Relaxed structures: La2TiGaO6

Hydrostatic pressure was applied to La2TiGaO6. The atoms and the lattice relaxed at each pressure.

La2TiGaO6 (P4/mmm), spin-polarized, unstable to distortion according to a learned potential, relaxed in PBEsol:
{"group": "P4/mmm", "cell": {"a": 3.887, "c": 7.793}, "sites": [["Ga", "1a", 0, 0, 0], ["La", "2h", 0.5, 0.5, 0.246], ["O", "2e", 0, 0.5, 0.5], ["O", "2f", 0, 0.5, 0], ["O", "2g", 0, 0, 0.2473], ["Ti", "1b", 0, 0, 0.5]]}

La2TiGaO6 (P4/mmm), at 5 GPa, spin-polarized, relaxed in PBEsol:
{"group": "P4/mmm", "cell": {"a": 3.856, "c": 7.728}, "sites": [["Ga", "1a", 0, 0, 0], ["La", "2h", 0.5, 0.5, 0.2461], ["O", "2e", 0, 0.5, 0.5], ["O", "2f", 0, 0.5, 0], ["O", "2g", 0, 0, 0.2474], ["Ti", "1b", 0, 0, 0.5]]}

La2TiGaO6 (P4/mmm), at 10 GPa, spin-polarized, relaxed in PBEsol:
{"group": "P4/mmm", "cell": {"a": 3.829, "c": 7.669}, "sites": [["Ga", "1a", 0, 0, 0], ["La", "2h", 0.5, 0.5, 0.2463], ["O", "2e", 0, 0.5, 0.5], ["O", "2f", 0, 0.5, 0], ["O", "2g", 0, 0, 0.2474], ["Ti", "1b", 0, 0, 0.5]]}

La2TiGaO6 (P4/mmm), at 15 GPa, spin-polarized, relaxed in PBEsol:
{"group": "P4/mmm", "cell": {"a": 3.803, "c": 7.616}, "sites": [["Ga", "1a", 0, 0, 0], ["La", "2h", 0.5, 0.5, 0.2464], ["O", "2e", 0, 0.5, 0.5], ["O", "2f", 0, 0.5, 0], ["O", "2g", 0, 0, 0.2475], ["Ti", "1b", 0, 0, 0.5]]}

La2TiGaO6 (P4/mmm), at 20 GPa, spin-polarized, relaxed in PBEsol:
{"group": "P4/mmm", "cell": {"a": 3.78, "c": 7.568}, "sites": [["Ga", "1a", 0, 0, 0], ["La", "2h", 0.5, 0.5, 0.2465], ["O", "2e", 0, 0.5, 0.5], ["O", "2f", 0, 0.5, 0], ["O", "2g", 0, 0, 0.2475], ["Ti", "1b", 0, 0, 0.5]]}
